Relaxed structures from a DFT study of Cr on Al's site in AlN (P63mc)

They can include metastable forms and reference structures, such as a clean host or a free molecule. Learned potentials proposed many of the starting structures, and made any amorphous part.

A periodic cell (Al31CrN32, charge +3), relaxed in r2SCAN:
64
Lattice="7.7677 2.6908 -4.9791 -1.5535 8.0724 -4.9791 7.7677 2.6908 4.9791" pbc="T T T"
N 7.761 9.868 -8.055
N 4.661 9.863 -8.05
Al 6.215 8.964 -7.45
N 4.657 6.28 -5.57
N 3.096 8.968 -5.56
N 6.22 8.957 -5.553
N 9.305 8.963 -5.562
N 10.871 11.677 -5.562
N 7.773 6.166 -5.517
Cr 7.766 4.483 -4.985
Al 3.098 7.18 -4.962
Al 4.661 9.86 -4.976
Al 7.763 9.863 -4.966
Al 10.869 9.869 -4.972
Al 4.609 4.529 -4.948
Al 6.15 7.196 -4.948
Al 9.385 7.205 -4.946
Al 12.433 12.486 -4.946
N 7.764 4.486 -3.222
N 1.545 4.482 -3.064
N 4.661 4.488 -3.075
N 10.869 4.489 -3.076
N 3.106 7.176 -3.066
N 6.21 7.172 -3.075
N 9.324 7.176 -3.071
N 12.433 7.17 -3.058
N 4.658 9.874 -3.063
N 7.763 9.875 -3.054
N 10.873 9.867 -3.078
N 13.988 9.864 -3.059
Al 6.147 3.55 -2.469
Al 9.385 3.549 -2.467
Al 3.101 3.588 -2.486
Al 1.56 6.277 -2.482
Al 4.651 6.283 -2.467
Al 10.88 6.279 -2.471
Al 7.767 6.355 -2.469
Al 3.11 8.964 -2.482
Al 6.21 8.973 -2.485
Al 9.328 8.984 -2.482
Al 12.42 8.973 -2.492
Al 10.865 11.646 -2.481
N 3.112 3.593 -0.588
N 6.223 3.588 -0.596
N 9.317 3.589 -0.593
N 4.657 6.28 -0.573
N 7.772 6.27 -0.596
N 10.887 6.278 -0.574
N 6.211 8.962 -0.587
N 9.316 8.979 -0.581
N 1.453 0.955 -0.542
N 14.079 6.33 -0.542
Al 3.163 1.838 0.031
Al 4.668 4.496 0.008
Al 7.77 4.483 -0.008
Al 10.874 4.489 0.013
Al 6.207 7.162 0.007
Al 9.326 7.178 0.003
Al 7.756 9.795 0.032
N 7.764 4.486 1.894
N 10.864 4.483 1.925
Al 6.218 3.59 2.418
Al 9.312 3.592 2.417
Al 7.767 6.273 2.414

A periodic cell (Al31CrN32, charge +1, atomic moments summing to 1.8 μB), relaxed in r2SCAN:
64
Lattice="7.7677 2.6908 -4.9791 -1.5535 8.0724 -4.9791 7.7677 2.6908 4.9791" pbc="T T T"
N 4.658 9.861 -8.047
N 7.765 9.864 -8.049
Al 3.102 8.963 -7.46
Al 6.214 8.965 -7.458
N 4.656 6.281 -5.562
N 7.768 6.275 -5.558
N 3.101 8.969 -5.56
N 6.214 8.965 -5.56
N 9.316 8.968 -5.562
N 10.873 11.664 -5.56
Al 4.634 4.505 -4.958
Cr 7.765 4.486 -4.999
Al 3.1 7.178 -4.968
Al 6.183 7.188 -4.957
Al 9.349 7.191 -4.956
Al 4.659 9.866 -4.976
Al 7.765 9.864 -4.973
Al 10.873 9.866 -4.97
Al 12.429 12.524 -4.956
N 1.551 4.484 -3.072
N 4.656 4.487 -3.071
N 7.765 4.486 -3.1
N 10.876 4.487 -3.07
N 3.105 7.177 -3.07
N 6.209 7.178 -3.069
N 9.325 7.178 -3.067
N 12.43 7.175 -3.072
N 4.659 9.867 -3.073
N 7.766 9.868 -3.07
N 10.873 9.866 -3.072
N 13.981 9.865 -3.07
Al 3.104 3.587 -2.483
Al 6.189 3.574 -2.483
Al 9.344 3.575 -2.481
Al 1.556 6.277 -2.482
Al 4.655 6.28 -2.476
Al 7.767 6.306 -2.483
Al 10.879 6.279 -2.478
Al 3.109 8.968 -2.48
Al 6.213 8.972 -2.482
Al 9.324 8.974 -2.482
Al 12.425 8.97 -2.485
N 1.548 0.899 -0.579
N 3.108 3.59 -0.583
N 6.219 3.589 -0.589
N 9.317 3.589 -0.587
N 4.658 6.279 -0.58
N 7.767 6.274 -0.589
N 10.877 6.279 -0.58
N 13.984 6.279 -0.58
N 6.212 8.965 -0.583
N 9.317 8.973 -0.582
Al 3.131 1.814 0.021
Al 4.662 4.49 0.003
Al 7.768 4.485 0.006
Al 10.873 4.487 0.005
Al 6.209 7.171 0.005
Al 9.321 7.176 0.004
Al 7.762 9.835 0.021
N 7.766 4.485 1.914
N 10.872 4.484 1.909
Al 6.21 3.584 2.463
Al 9.323 3.585 2.464
Al 7.767 6.283 2.463

A periodic cell (Al31CrN32, charge -1, atomic moments summing to 3.2 μB), relaxed in r2SCAN:
64
Lattice="7.7677 2.6908 -4.9791 -1.5535 8.0724 -4.9791 7.7677 2.6908 4.9791" pbc="T T T"
N 4.657 9.866 -8.049
N 7.773 9.86 -8.044
Al 3.109 8.972 -7.458
Al 6.212 8.975 -7.459
N 4.652 6.283 -5.563
N 7.76 6.447 -5.61
N 3.132 8.972 -5.563
N 6.203 8.995 -5.565
N 9.339 8.984 -5.564
N 10.871 11.637 -5.563
Cr 7.777 4.464 -4.977
Al 0.007 7.17 -4.972
Al 3.1 7.179 -4.979
Al 6.21 7.19 -4.975
Al 9.315 7.181 -4.976
Al 4.662 9.874 -4.973
Al 7.772 9.859 -4.98
Al 10.875 9.866 -4.967
Al 12.421 12.559 -4.975
N 1.559 4.487 -3.082
N 4.652 4.486 -3.068
N 10.883 4.483 -3.065
N 3.107 7.175 -3.078
N 6.209 7.181 -3.068
N 9.318 7.177 -3.071
N 12.412 7.185 -3.086
N 4.66 9.859 -3.082
N 7.769 9.853 -3.087
N 10.871 9.868 -3.067
N 13.966 9.875 -3.085
N 7.769 4.482 -2.955
Al -0.005 3.615 -2.477
Al 3.104 3.585 -2.484
Al 6.213 3.588 -2.478
Al 9.323 3.586 -2.474
Al 1.558 6.275 -2.48
Al 4.661 6.278 -2.487
Al 7.765 6.277 -2.478
Al 10.868 6.277 -2.48
Al 3.112 8.966 -2.479
Al 6.215 8.973 -2.484
Al 9.319 8.965 -2.479
Al 12.426 8.97 -2.48
N 1.712 0.81 -0.632
N 3.108 3.59 -0.587
N 6.203 3.593 -0.566
N 9.327 3.584 -0.565
N 13.825 6.201 -0.631
N 4.657 6.28 -0.588
N 7.757 6.284 -0.566
N 10.845 6.275 -0.586
N 9.329 8.946 -0.584
N 6.214 8.966 -0.587
Al 3.119 1.791 0.007
Al 4.651 4.49 0.002
Al 7.765 4.485 0.014
Al 10.883 4.485 -0.001
Al 6.205 7.18 0.003
Al 9.313 7.17 0.006
Al 12.41 7.173 0.005
N 7.766 4.484 1.941
N 10.887 4.49 1.892
Al 6.186 3.577 2.499
Al 9.347 3.573 2.494

A periodic cell (Al31CrN32, charge -3, atomic moments summing to 3.3 μB), relaxed in r2SCAN:
64
Lattice="7.7677 2.6908 -4.9791 -1.5535 8.0724 -4.9791 7.7677 2.6908 4.9791" pbc="T T T"
N 4.638 9.856 -8.038
N 7.772 9.854 -8.04
Al 3.073 8.976 -7.454
Al 6.205 8.98 -7.464
N 7.761 6.398 -5.614
N 3.175 8.979 -5.566
N 6.225 8.989 -5.575
N 9.35 8.964 -5.567
N 4.634 6.298 -5.548
N 10.87 11.625 -5.54
Cr 7.766 4.19 -5.144
Al -0.029 7.202 -4.975
Al 3.083 7.203 -4.973
Al 6.225 7.178 -4.977
Al 9.307 7.152 -4.981
Al 4.69 9.882 -4.976
Al 7.789 9.863 -4.988
Al 10.877 9.856 -4.956
Al 12.438 12.579 -4.965
Al 4.561 4.507 -4.94
N 1.558 4.504 -3.076
N 3.1 7.19 -3.069
N 6.202 7.219 -3.074
N 9.341 7.175 -3.082
N 12.466 7.176 -3.059
N 4.641 9.847 -3.106
N 7.804 9.836 -3.117
N 10.88 9.861 -3.057
N 13.958 9.881 -3.072
N 4.62 4.512 -3.045
N 10.907 4.505 -3.041
N 7.762 4.496 -2.903
Al -0.007 3.6 -2.482
Al 3.087 3.572 -2.47
Al 6.208 3.599 -2.518
Al 9.32 3.6 -2.516
Al 1.555 6.281 -2.477
Al 4.666 6.302 -2.479
Al 7.761 6.29 -2.521
Al 10.906 6.292 -2.46
Al 3.121 8.986 -2.454
Al 9.322 8.966 -2.476
Al 12.437 8.954 -2.467
Al 6.22 9.063 -2.453
N 1.886 0.808 -0.582
N 3.129 3.602 -0.571
N 6.194 3.583 -0.606
N 9.35 3.569 -0.609
N 13.642 6.186 -0.58
N 4.657 6.273 -0.578
N 7.746 6.325 -0.624
N 10.791 6.279 -0.571
N 6.203 8.914 -0.562
N 9.321 8.95 -0.577
Al 7.774 4.507 -0.116
Al 3.198 1.818 0.042
Al 4.682 4.483 0.033
Al 10.867 4.48 0.024
Al 6.207 7.158 0.015
Al 9.277 7.178 0.011
N 7.771 4.599 1.732
N 10.838 4.482 1.914
Al 6.384 3.553 2.599
Al 9.159 3.55 2.59

A periodic cell (Al31CrN32, charge -2, atomic moments summing to 3.7 μB), relaxed in r2SCAN:
64
Lattice="7.7677 2.6908 -4.9791 -1.5535 8.0724 -4.9791 7.7677 2.6908 4.9791" pbc="T T T"
N 4.652 9.863 -8.044
N 7.778 9.855 -8.041
Al 3.1 8.974 -7.453
Al 6.212 8.972 -7.459
N 7.758 6.466 -5.655
N 4.643 6.288 -5.567
N 3.123 8.974 -5.558
N 6.201 8.988 -5.568
N 9.345 8.971 -5.56
N 10.884 11.636 -5.559
Al 4.67 4.482 -4.981
Al -0.009 7.197 -4.976
Al 3.094 7.183 -4.978
Al 6.223 7.166 -4.981
Al 9.3 7.152 -4.976
Al 7.775 9.845 -4.98
Al 4.659 9.866 -4.97
Al 10.875 9.865 -4.97
Al 12.438 12.586 -4.976
Cr 7.77 4.468 -4.852
N 1.565 4.486 -3.087
N 4.651 4.483 -3.069
N 10.889 4.481 -3.062
N 3.107 7.176 -3.075
N 6.208 7.182 -3.069
N 9.321 7.184 -3.067
N 12.406 7.192 -3.093
N 7.766 9.847 -3.095
N 4.665 9.854 -3.088
N 10.867 9.871 -3.068
N 13.956 9.876 -3.092
N 7.771 4.486 -2.752
Al 3.102 3.585 -2.486
Al 6.212 3.587 -2.464
Al 9.329 3.583 -2.46
Al 1.559 6.265 -2.475
Al 4.665 6.274 -2.492
Al 7.767 6.284 -2.464
Al 10.871 6.278 -2.479
Al 3.12 8.971 -2.474
Al 6.215 8.974 -2.488
Al 9.314 8.972 -2.474
Al 12.423 8.972 -2.481
N 1.726 0.798 -0.684
N 13.805 6.188 -0.682
N 3.11 3.591 -0.591
N 6.177 3.575 -0.554
N 9.359 3.565 -0.553
N 4.659 6.28 -0.593
N 7.759 6.317 -0.554
N 10.849 6.279 -0.587
N 6.212 8.966 -0.593
N 9.325 8.954 -0.579
Al 7.768 4.484 -0.066
Al 3.086 1.79 0.003
Al 4.646 4.488 0.003
Al 10.896 4.487 -0.001
Al 6.205 7.187 0.003
Al 9.318 7.178 0.009
N 7.766 4.485 1.857
N 10.89 4.497 1.885
Al 6.209 3.591 2.481
Al 9.324 3.586 2.477
Al 7.761 6.279 2.484

A periodic cell (Al31CrN32, atomic moments summing to 2.6 μB), relaxed in r2SCAN:
64
Lattice="7.7677 2.6908 -4.9791 -1.5535 8.0724 -4.9791 7.7677 2.6908 4.9791" pbc="T T T"
N 4.66 9.869 -8.053
N 7.77 9.861 -8.047
Al 3.11 8.969 -7.461
Al 6.213 8.973 -7.459
N 4.653 6.282 -5.564
N 7.739 6.357 -5.574
N 3.131 8.969 -5.563
N 6.208 8.984 -5.562
N 9.322 8.975 -5.563
N 10.87 11.655 -5.563
Al 4.634 4.496 -4.964
Cr 7.788 4.474 -5.032
Al 0.02 7.144 -4.965
Al 3.104 7.177 -4.975
Al 6.189 7.193 -4.963
Al 9.323 7.186 -4.969
Al 4.664 9.875 -4.971
Al 7.765 9.866 -4.977
Al 10.871 9.867 -4.97
Al 12.42 12.549 -4.969
N 1.551 4.484 -3.071
N 4.651 4.489 -3.066
N 7.767 4.485 -3.051
N 10.88 4.484 -3.068
N 3.103 7.177 -3.075
N 6.205 7.181 -3.065
N 9.318 7.174 -3.073
N 12.418 7.18 -3.079
N 4.659 9.867 -3.072
N 7.769 9.857 -3.079
N 10.871 9.868 -3.072
N 13.972 9.872 -3.078
Al -0.009 3.605 -2.489
Al 3.102 3.585 -2.481
Al 6.205 3.588 -2.484
Al 9.328 3.583 -2.484
Al 1.556 6.277 -2.481
Al 4.654 6.281 -2.481
Al 7.762 6.286 -2.483
Al 10.871 6.277 -2.48
Al 3.109 8.967 -2.481
Al 6.214 8.974 -2.481
Al 9.323 8.966 -2.482
Al 12.424 8.971 -2.483
N 1.665 0.831 -0.598
N 3.103 3.585 -0.581
N 6.212 3.595 -0.578
N 9.316 3.59 -0.58
N 4.654 6.281 -0.584
N 7.759 6.275 -0.578
N 10.86 6.276 -0.584
N 13.902 6.263 -0.595
N 9.334 8.947 -0.584
N 6.214 8.973 -0.581
Al 3.141 1.791 0.014
Al 4.654 4.49 0.002
Al 7.765 4.485 0.022
Al 10.873 4.486 0.002
Al 6.206 7.177 0.003
Al 9.315 7.165 0.008
N 7.77 4.482 1.946
N 10.882 4.487 1.9
Al 6.193 3.585 2.489
Al 9.348 3.572 2.488

A periodic cell (Al31CrN32, charge +2, atomic moments summing to 0.9 μB), relaxed in r2SCAN:
64
Lattice="7.7677 2.6908 -4.9791 -1.5535 8.0724 -4.9791 7.7677 2.6908 4.9791" pbc="T T T"
N 4.659 9.864 -8.04
N 7.759 9.867 -8.043
Al 3.098 8.961 -7.457
Al 6.213 8.964 -7.447
N 4.654 6.279 -5.562
N 3.093 8.966 -5.556
N 9.309 8.964 -5.555
N 10.872 11.671 -5.558
N 7.768 6.213 -5.511
N 6.215 8.961 -5.549
Al 4.627 4.514 -4.953
Cr 7.764 4.489 -4.993
Al 3.096 7.177 -4.961
Al 4.656 9.864 -4.973
Al 7.763 9.865 -4.966
Al 10.871 9.869 -4.967
Al 6.162 7.192 -4.948
Al 9.371 7.196 -4.948
Al 12.432 12.507 -4.943
N 7.763 4.49 -3.175
N 1.544 4.483 -3.06
N 4.656 4.488 -3.072
N 10.87 4.488 -3.073
N 3.102 7.176 -3.064
N 6.207 7.175 -3.067
N 9.322 7.177 -3.065
N 12.429 7.173 -3.062
N 4.657 9.874 -3.064
N 7.762 9.875 -3.057
N 10.871 9.867 -3.07
N 13.985 9.863 -3.057
Al 3.102 3.587 -2.481
Al 6.172 3.569 -2.479
Al 9.358 3.569 -2.478
Al 1.554 6.279 -2.476
Al 4.65 6.282 -2.467
Al 7.766 6.329 -2.474
Al 10.879 6.279 -2.472
Al 3.108 8.967 -2.479
Al 6.209 8.974 -2.479
Al 9.322 8.98 -2.477
Al 12.42 8.971 -2.485
N 1.481 0.92 -0.558
N 3.112 3.588 -0.582
N 6.221 3.589 -0.593
N 9.316 3.59 -0.591
N 4.657 6.278 -0.572
N 7.77 6.271 -0.591
N 10.884 6.277 -0.574
N 14.047 6.298 -0.562
N 6.211 8.961 -0.578
N 9.313 8.975 -0.575
Al 3.139 1.822 0.026
Al 4.667 4.491 0.009
Al 7.768 4.483 -0.001
Al 10.873 4.486 0.012
Al 6.209 7.164 0.01
Al 9.324 7.176 0.007
Al 7.756 9.818 0.034
N 7.763 4.489 1.904
N 10.867 4.485 1.919
Al 6.214 3.591 2.445
Al 9.315 3.594 2.445
Al 7.766 6.276 2.446

A periodic cell (Al77CrN78, charge +3), relaxed in r2SCAN:
156
Lattice="10.8748 2.6908 4.9791 6.2141 5.3816 -9.9581 -1.5535 8.0724 9.9581" pbc="T T T"
Al 7.84 6.236 -7.448
N 4.676 6.286 -5.587
N 7.758 6.283 -5.586
N 10.872 6.281 -5.563
Al 4.67 4.483 -4.97
Al 6.218 7.174 -4.956
Al 9.324 7.177 -4.965
Al 12.422 7.173 -4.967
N 4.665 4.491 -3.077
N 7.769 4.49 -3.073
N 6.217 7.174 -3.074
N 9.319 7.175 -3.073
N 12.431 7.177 -3.071
N 15.539 7.177 -3.083
N 7.765 9.864 -3.077
N 10.877 9.865 -3.078
N 13.986 9.869 -3.085
Al 3.121 3.596 -2.498
Al 6.218 3.588 -2.488
Al 4.664 6.282 -2.479
Al 7.769 6.279 -2.476
Al 10.872 6.281 -2.485
Al 13.969 6.267 -2.479
Al 15.465 8.929 -2.47
Al 6.217 8.966 -2.48
Al 9.321 8.97 -2.485
Al 12.411 8.965 -2.478
N 1.454 0.954 -0.554
N 3.11 3.59 -0.594
N 6.212 3.586 -0.585
N 4.657 6.281 -0.583
N 7.766 6.279 -0.575
N 10.876 6.286 -0.576
N 13.989 6.283 -0.581
N 6.215 8.972 -0.584
N 9.323 8.975 -0.584
N 12.437 8.972 -0.585
N 4.659 11.656 -0.594
N 7.762 11.674 -0.591
N 10.874 11.661 -0.588
N 13.984 11.658 -0.586
Al 3.172 1.838 0.023
Al 1.625 4.518 0.023
Al 4.679 4.498 0.005
Al 7.762 4.485 -0.007
Al 10.876 4.484 -0.046
Al 3.108 7.181 0.004
Al 6.211 7.179 0.006
Al 9.316 7.184 -0.006
Al 12.435 7.182 -0.005
Al 4.658 9.841 0.005
Al 7.77 9.861 0.004
Al 10.877 9.871 0.003
Al 13.983 9.871 0.01
Al 6.207 12.477 0.023
Al 9.328 12.552 0.007
Al 12.425 12.554 0.006
N 0.001 1.793 1.745
N 3.104 1.796 1.894
N 1.555 4.479 1.894
N 4.659 4.481 1.902
N 7.771 4.484 1.916
N 10.876 4.484 1.88
N 3.105 7.174 1.901
N 6.211 7.177 1.905
N 9.323 7.174 1.917
N 12.429 7.173 1.916
N 4.659 9.87 1.901
N 7.768 9.868 1.903
N 10.876 9.868 1.904
N 13.986 9.862 1.903
N 15.54 12.55 1.901
N 6.21 12.558 1.894
N 9.319 12.559 1.903
N 12.429 12.557 1.905
Al 9.326 3.588 2.382
Al 10.876 6.274 2.382
Al 3.118 3.593 2.509
Al 6.209 3.582 2.487
Al 1.557 6.295 2.499
Al 4.659 6.281 2.492
Al 7.756 6.286 2.481
Al 3.108 8.968 2.494
Al 6.213 8.971 2.492
Al 9.324 8.98 2.486
Al 12.428 8.98 2.486
Al 4.661 11.645 2.511
Al 7.783 11.65 2.501
Al 10.876 11.661 2.494
Al 13.98 11.657 2.491
Al 9.337 14.342 2.501
Al 12.421 14.345 2.486
N 0.003 3.571 4.371
N 3.11 3.583 4.392
N 6.229 3.585 4.389
N 9.422 3.645 4.425
N 10.875 6.161 4.425
N 1.554 6.269 4.393
N 4.661 6.274 4.389
N 7.766 6.279 4.385
N 3.111 8.967 4.394
N 6.218 8.971 4.391
N 9.33 8.96 4.391
N 12.417 8.958 4.39
N 4.663 11.661 4.394
N 7.768 11.664 4.394
N 10.871 11.663 4.395
N 13.976 11.661 4.39
N 12.431 14.367 4.39
Al 1.562 4.481 4.989
Al 4.657 4.487 4.985
Al 7.704 4.53 5.003
Cr 10.876 4.483 4.963
Al 3.109 7.173 4.981
Al 6.193 7.188 4.982
Al 9.25 7.209 5.003
Al 1.566 9.867 4.971
Al 4.663 9.864 4.986
Al 7.762 9.872 4.985
Al 10.874 9.875 4.988
Al 6.214 12.551 4.992
Al 9.321 12.558 4.993
Al 12.424 12.552 4.983
Al 13.988 15.169 5.004
N -0.002 7.176 6.893
N 3.107 7.174 6.88
N 6.218 7.173 6.878
N 9.321 7.171 6.874
N 1.552 9.868 6.893
N 4.66 9.867 6.884
N 7.769 9.865 6.883
N 10.875 9.863 6.885
N 9.322 12.557 6.896
N 12.43 12.559 6.882
Al -0.001 8.971 7.361
Al 1.563 6.273 7.464
Al 4.66 6.278 7.472
Al 7.754 6.285 7.488
Al 10.875 6.359 7.488
Al 3.116 8.962 7.463
Al 6.212 8.969 7.471
Al 9.318 8.986 7.478
Al 7.765 11.66 7.471
Al 10.879 11.66 7.471
N 3.091 8.966 9.367
N 6.212 8.964 9.372
N 9.324 8.961 9.376
N 7.764 11.654 9.381
N 10.883 11.656 9.38
Al 9.318 7.169 9.966
Al 4.666 9.864 9.957
Al 7.764 9.855 9.95
Al 10.879 9.857 9.952
N 4.658 9.866 11.858
N 7.77 9.866 11.873
Al 9.322 8.953 12.439

A periodic cell (Al77CrN78, charge +1, atomic moments summing to 1.8 μB), relaxed in r2SCAN:
156
Lattice="10.8748 2.6908 4.9791 6.2141 5.3816 -9.9581 -1.5535 8.0724 9.9581" pbc="T T T"
Al 7.79 6.265 -7.462
N 4.666 6.283 -5.573
N 7.763 6.281 -5.573
N 10.875 6.278 -5.558
Al 4.664 4.485 -4.972
Al 7.768 4.483 -4.971
Al 6.215 7.175 -4.966
Al 9.322 7.175 -4.971
Al 12.426 7.174 -4.967
N 4.66 4.488 -3.074
N 7.766 4.488 -3.072
N 6.213 7.176 -3.073
N 9.317 7.175 -3.072
N 12.427 7.175 -3.068
N 15.536 7.174 -3.074
N 7.765 9.866 -3.074
N 10.874 9.865 -3.072
N 13.98 9.867 -3.074
Al 3.112 3.591 -2.487
Al 6.214 3.588 -2.484
Al 4.661 6.28 -2.48
Al 7.765 6.279 -2.479
Al 10.871 6.279 -2.48
Al 13.977 6.275 -2.478
Al 6.214 8.968 -2.48
Al 9.319 8.969 -2.483
Al 12.421 8.967 -2.477
Al 15.514 8.957 -2.484
N 1.55 0.9 -0.585
N 3.11 3.589 -0.584
N 6.214 3.588 -0.583
N 4.661 6.279 -0.582
N 7.766 6.279 -0.579
N 10.874 6.279 -0.576
N 13.984 6.28 -0.58
N 6.214 8.969 -0.582
N 9.32 8.97 -0.582
N 12.429 8.97 -0.58
N 4.661 11.657 -0.584
N 7.766 11.663 -0.585
N 10.872 11.66 -0.582
N 13.98 11.66 -0.582
Al 3.136 1.81 0.017
Al 1.583 4.499 0.018
Al 4.668 4.489 0.009
Al 7.766 4.486 0.004
Al 10.875 4.484 -0.004
Al 3.109 7.176 0.01
Al 6.213 7.177 0.009
Al 9.317 7.178 0.004
Al 12.43 7.177 0.005
Al 4.66 9.856 0.01
Al 7.768 9.864 0.008
Al 10.874 9.867 0.007
Al 13.981 9.868 0.008
Al 6.214 12.524 0.017
Al 9.323 12.555 0.01
Al 12.425 12.556 0.009
N 0.001 1.793 1.861
N 3.11 1.794 1.905
N 1.556 4.484 1.905
N 4.662 4.483 1.908
N 7.767 4.484 1.91
N 10.875 4.484 1.913
N 3.107 7.175 1.908
N 6.215 7.176 1.909
N 9.321 7.176 1.91
N 12.429 7.176 1.91
N 4.662 9.867 1.908
N 7.77 9.866 1.907
N 10.876 9.867 1.907
N 13.983 9.865 1.906
N 6.216 12.554 1.905
N 9.322 12.556 1.908
N 12.429 12.557 1.908
N 15.537 12.555 1.905
Al 3.113 3.589 2.503
Al 6.212 3.584 2.496
Al 9.316 3.584 2.457
Al 1.556 6.285 2.5
Al 4.661 6.28 2.497
Al 7.764 6.281 2.492
Al 10.875 6.284 2.457
Al 3.108 8.969 2.498
Al 6.216 8.97 2.497
Al 9.323 8.973 2.495
Al 12.429 8.974 2.494
Al 4.662 11.654 2.504
Al 7.775 11.656 2.502
Al 10.876 11.66 2.5
Al 13.982 11.659 2.496
Al 9.328 14.346 2.502
Al 12.426 14.348 2.496
N 0 3.581 4.384
N 3.109 3.587 4.397
N 6.219 3.586 4.397
N 9.328 3.59 4.395
N 1.552 6.275 4.397
N 4.66 6.278 4.396
N 7.766 6.279 4.395
N 10.876 6.271 4.395
N 3.108 8.969 4.398
N 6.215 8.97 4.396
N 9.324 8.966 4.397
N 12.427 8.965 4.396
N 4.661 11.66 4.397
N 7.769 11.66 4.399
N 10.875 11.659 4.4
N 13.982 11.658 4.396
N 12.429 14.354 4.398
Cr 10.876 4.483 4.946
Al 1.556 4.482 4.986
Al 4.659 4.487 4.988
Al 7.741 4.502 4.997
Al 3.107 7.174 4.986
Al 6.206 7.18 4.987
Al 9.293 7.19 4.996
Al 1.558 9.867 4.983
Al 4.662 9.865 4.988
Al 7.765 9.868 4.989
Al 10.875 9.868 4.99
Al 9.322 12.556 4.992
Al 12.428 12.553 4.988
Al 13.983 15.215 4.997
N 0 7.175 6.888
N 3.107 7.175 6.886
N 6.214 7.175 6.886
N 9.319 7.176 6.884
N 1.555 9.867 6.889
N 4.66 9.867 6.887
N 7.767 9.866 6.888
N 10.875 9.866 6.889
N 9.32 12.557 6.893
N 12.429 12.558 6.888
Al 0.006 8.966 7.436
Al 1.557 6.276 7.472
Al 4.66 6.278 7.477
Al 7.761 6.282 7.483
Al 10.875 6.303 7.474
Al 3.111 8.966 7.473
Al 6.213 8.97 7.476
Al 9.32 8.975 7.479
Al 7.764 11.661 7.476
Al 10.875 11.661 7.478
N 3.104 8.968 9.374
N 6.213 8.968 9.376
N 9.321 8.966 9.378
N 7.768 11.659 9.381
N 10.876 11.66 9.382
Al 9.32 7.172 9.965
Al 4.663 9.867 9.965
Al 7.766 9.862 9.962
Al 10.875 9.862 9.962
N 4.66 9.864 11.865
N 7.768 9.864 11.868
Al 9.322 8.963 12.45
